Relaxed structures: ZnSnO2

Hydrostatic pressure was applied to ZnSnO2. The atoms and the lattice relaxed at each pressure.

ZnSnO2 (Pm), unstable to distortion according to a learned potential, relaxed in r2SCAN (VASP):
{"group": "Pm", "cell": {"a": 4.831, "b": 3.407, "c": 11.019, "beta": 91.71}, "sites": [["O", "1a", 0.2927, 0, 0.6582], ["O", "1a", 0.5506, 0, 0.3099], ["O", "1a", 0.9634, 0, 0.9925], ["O", "1b", 0.2481, 0.5, 0.8473], ["O", "1b", 0.5131, 0.5, 0.5021], ["O", "1b", 0.9143, 0.5, 0.1859], ["Sn", "1a", 0.2631, 0, 0.4494], ["Sn", "1b", 0.2132, 0.5, 0.048], ["Sn", "1b", 0.5388, 0.5, 0.7059], ["Zn", "1a", 0.0383, 0, 0.8101], ["Zn", "1a", 0.7005, 0, 0.1392], ["Zn", "1b", 0.7637, 0.5, 0.3514]]}

ZnSnO2 (Pm), unstable to distortion according to a learned potential, relaxed in PBE (GPAW):
{"group": "Pm", "cell": {"a": 4.915, "b": 3.472, "c": 11.167, "beta": 91.52}, "sites": [["O", "1a", 0.294, 0, 0.6584], ["O", "1a", 0.5547, 0, 0.3106], ["O", "1a", 0.9659, 0, 0.9934], ["O", "1b", 0.2438, 0.5, 0.8466], ["O", "1b", 0.5108, 0.5, 0.5012], ["O", "1b", 0.9089, 0.5, 0.1847], ["Sn", "1a", 0.2654, 0, 0.4499], ["Sn", "1b", 0.2109, 0.5, 0.0478], ["Sn", "1b", 0.5362, 0.5, 0.7052], ["Zn", "1a", 0.045, 0, 0.8114], ["Zn", "1a", 0.706, 0, 0.1404], ["Zn", "1b", 0.7584, 0.5, 0.3505]]}

ZnSnO2 (Pm), unstable to distortion according to a learned potential, relaxed in PBEsol (CP2K):
{"group": "Pm", "cell": {"a": 4.896, "b": 3.51, "c": 11.037, "beta": 91.64}, "sites": [["O", "1a", 0.292, 0, 0.6602], ["O", "1a", 0.533, 0, 0.301], ["O", "1a", 0.9761, 0, 0.9961], ["O", "1b", 0.2542, 0.5, 0.8496], ["O", "1b", 0.4981, 0.5, 0.4955], ["O", "1b", 0.9125, 0.5, 0.1905], ["Sn", "1a", 0.2365, 0, 0.4484], ["Sn", "1b", 0.2332, 0.5, 0.0537], ["Sn", "1b", 0.5497, 0.5, 0.7031], ["Zn", "1a", 0.0667, 0, 0.8158], ["Zn", "1a", 0.7252, 0, 0.1405], ["Zn", "1b", 0.7229, 0.5, 0.3458]]}

ZnSnO2 (Pm), at 4 GPa, relaxed in r2SCAN (VASP):
{"group": "Pm", "cell": {"a": 4.691, "b": 3.284, "c": 10.912, "beta": 93.62}, "sites": [["O", "1a", 0.2765, 0, 0.656], ["O", "1a", 0.5475, 0, 0.3088], ["O", "1a", 0.9474, 0, 0.9886], ["O", "1b", 0.259, 0.5, 0.8506], ["O", "1b", 0.5324, 0.5, 0.5063], ["O", "1b", 0.9258, 0.5, 0.1876], ["Sn", "1a", 0.265, 0, 0.4476], ["Sn", "1b", 0.2138, 0.5, 0.0477], ["Sn", "1b", 0.5429, 0.5, 0.7096], ["Zn", "1a", 0.0179, 0, 0.8055], ["Zn", "1a", 0.6864, 0, 0.1367], ["Zn", "1b", 0.7855, 0.5, 0.3551]]}

ZnSnO2 (Pm), at 4 GPa, relaxed in PBE (GPAW):
{"group": "Pm", "cell": {"a": 4.737, "b": 3.341, "c": 11.029, "beta": 93.88}, "sites": [["O", "1a", 0.2777, 0, 0.6556], ["O", "1a", 0.5498, 0, 0.3091], ["O", "1a", 0.9499, 0, 0.9895], ["O", "1b", 0.2546, 0.5, 0.8494], ["O", "1b", 0.5296, 0.5, 0.5055], ["O", "1b", 0.9236, 0.5, 0.1875], ["Sn", "1a", 0.2657, 0, 0.4466], ["Sn", "1b", 0.2144, 0.5, 0.0487], ["Sn", "1b", 0.5388, 0.5, 0.7091], ["Zn", "1a", 0.0223, 0, 0.8069], ["Zn", "1a", 0.6912, 0, 0.1373], ["Zn", "1b", 0.7824, 0.5, 0.3547]]}

ZnSnO2 (Pm), at 4 GPa, relaxed in PBEsol (CP2K):
{"group": "Pm", "cell": {"a": 4.716, "b": 3.38, "c": 10.909, "beta": 94.19}, "sites": [["O", "1a", 0.2746, 0, 0.6565], ["O", "1a", 0.5328, 0, 0.3009], ["O", "1a", 0.9572, 0, 0.9921], ["O", "1b", 0.2564, 0.5, 0.8503], ["O", "1b", 0.5186, 0.5, 0.5002], ["O", "1b", 0.9329, 0.5, 0.1945], ["Sn", "1a", 0.238, 0, 0.444], ["Sn", "1b", 0.2372, 0.5, 0.0531], ["Sn", "1b", 0.5495, 0.5, 0.7078], ["Zn", "1a", 0.0364, 0, 0.8097], ["Zn", "1a", 0.7159, 0, 0.1391], ["Zn", "1b", 0.7504, 0.5, 0.3518]]}

ZnSnO2 (Pm), at 8 GPa, relaxed in r2SCAN (VASP):
{"group": "Pm", "cell": {"a": 4.617, "b": 3.209, "c": 10.824, "beta": 94.49}, "sites": [["O", "1a", 0.2672, 0, 0.6545], ["O", "1a", 0.5429, 0, 0.3077], ["O", "1a", 0.9385, 0, 0.9862], ["O", "1b", 0.2675, 0.5, 0.8529], ["O", "1b", 0.543, 0.5, 0.5088], ["O", "1b", 0.9317, 0.5, 0.1885], ["Sn", "1a", 0.2639, 0, 0.4474], ["Sn", "1b", 0.2141, 0.5, 0.0477], ["Sn", "1b", 0.5474, 0.5, 0.7111], ["Zn", "1a", 0.0106, 0, 0.8028], ["Zn", "1a", 0.6801, 0, 0.1352], ["Zn", "1b", 0.793, 0.5, 0.3571]]}

ZnSnO2 (Pm), at 8 GPa, relaxed in PBE (GPAW):
{"group": "Pm", "cell": {"a": 4.647, "b": 3.257, "c": 10.914, "beta": 94.9}, "sites": [["O", "1a", 0.2675, 0, 0.6542], ["O", "1a", 0.5441, 0, 0.3077], ["O", "1a", 0.9407, 0, 0.9869], ["O", "1b", 0.2641, 0.5, 0.8521], ["O", "1b", 0.5408, 0.5, 0.5083], ["O", "1b", 0.9319, 0.5, 0.1889], ["Sn", "1a", 0.264, 0, 0.4464], ["Sn", "1b", 0.2155, 0.5, 0.0484], ["Sn", "1b", 0.5442, 0.5, 0.7111], ["Zn", "1a", 0.0119, 0, 0.8034], ["Zn", "1a", 0.6844, 0, 0.1355], ["Zn", "1b", 0.7909, 0.5, 0.3571]]}

ZnSnO2 (Pm), at 8 GPa, relaxed in PBEsol (CP2K):
{"group": "Pm", "cell": {"a": 4.632, "b": 3.288, "c": 10.819, "beta": 95.34}, "sites": [["O", "1a", 0.2645, 0, 0.6551], ["O", "1a", 0.53, 0, 0.3007], ["O", "1a", 0.9452, 0, 0.9886], ["O", "1b", 0.2661, 0.5, 0.8529], ["O", "1b", 0.5334, 0.5, 0.5041], ["O", "1b", 0.9376, 0.5, 0.1946], ["Sn", "1a", 0.2403, 0, 0.4439], ["Sn", "1b", 0.2348, 0.5, 0.0528], ["Sn", "1b", 0.5546, 0.5, 0.7106], ["Zn", "1a", 0.0248, 0, 0.806], ["Zn", "1a", 0.7051, 0, 0.1361], ["Zn", "1b", 0.7635, 0.5, 0.3548]]}

ZnSnO2 (Pm), at 16 GPa, relaxed in r2SCAN (VASP):
{"group": "Pm", "cell": {"a": 4.527, "b": 3.11, "c": 10.673, "beta": 95.74}, "sites": [["O", "1a", 0.2549, 0, 0.6517], ["O", "1a", 0.5313, 0, 0.3048], ["O", "1a", 0.9292, 0, 0.9837], ["O", "1b", 0.2798, 0.5, 0.8556], ["O", "1b", 0.5532, 0.5, 0.5111], ["O", "1b", 0.9423, 0.5, 0.1917], ["Sn", "1a", 0.2572, 0, 0.4461], ["Sn", "1b", 0.2182, 0.5, 0.0492], ["Sn", "1b", 0.5521, 0.5, 0.7121], ["Zn", "1a", 0.0077, 0, 0.8008], ["Zn", "1a", 0.6798, 0, 0.1336], ["Zn", "1b", 0.7944, 0.5, 0.3596]]}

ZnSnO2 (Pm), at 16 GPa, relaxed in PBE (GPAW):
{"group": "Pm", "cell": {"a": 4.548, "b": 3.145, "c": 10.742, "beta": 96.3}, "sites": [["O", "1a", 0.2542, 0, 0.6515], ["O", "1a", 0.5313, 0, 0.3044], ["O", "1a", 0.9302, 0, 0.984], ["O", "1b", 0.2788, 0.5, 0.8556], ["O", "1b", 0.5525, 0.5, 0.511], ["O", "1b", 0.9434, 0.5, 0.1919], ["Sn", "1a", 0.2575, 0, 0.4452], ["Sn", "1b", 0.219, 0.5, 0.0498], ["Sn", "1b", 0.5502, 0.5, 0.7126], ["Zn", "1a", 0.008, 0, 0.8008], ["Zn", "1a", 0.6821, 0, 0.1334], ["Zn", "1b", 0.7929, 0.5, 0.3597]]}

ZnSnO2 (Pm), at 16 GPa, relaxed in PBEsol (CP2K):
{"group": "Pm", "cell": {"a": 4.522, "b": 3.172, "c": 10.691, "beta": 96.67}, "sites": [["O", "1a", 0.2496, 0, 0.6526], ["O", "1a", 0.517, 0, 0.2983], ["O", "1a", 0.9362, 0, 0.9855], ["O", "1b", 0.2824, 0.5, 0.8562], ["O", "1b", 0.544, 0.5, 0.507], ["O", "1b", 0.9497, 0.5, 0.1966], ["Sn", "1a", 0.2336, 0, 0.4436], ["Sn", "1b", 0.2385, 0.5, 0.0535], ["Sn", "1b", 0.5607, 0.5, 0.7117], ["Zn", "1a", 0.02, 0, 0.804], ["Zn", "1a", 0.7024, 0, 0.1346], ["Zn", "1b", 0.7658, 0.5, 0.3563]]}
